Relaxed structures: SnGeSeTe

In SnGeSeTe, every Ge atom was replaced by Cd, Hg or Pb. Each began in the structure of SnGeSeTe, and the atoms and the lattice relaxed within its symmetry.

SnPbSeTe (R3m), relaxed in rVV10 (doubtful):
{"group": "R3m", "cell": {"a": 4.494, "c": 22.016}, "sites": [["Pb", "3a", 0, 0, 0.5063], ["Se", "3a", 0, 0, 0.2515], ["Sn", "3a", 0, 0, 0.9952], ["Te", "3a", 0, 0, 0.747]]}

SnCdSeTe (R3m), held on the lattice of SnGeSeTe, relaxed in rVV10:
{"group": "R3m", "cell": {"a": 4.287, "c": 22.065}, "sites": [["Cd", "3a", 0, 0, 0.5106], ["Se", "3a", 0, 0, 0.24], ["Sn", "3a", 0, 0, 0.9981], ["Te", "3a", 0, 0, 0.7513]]}
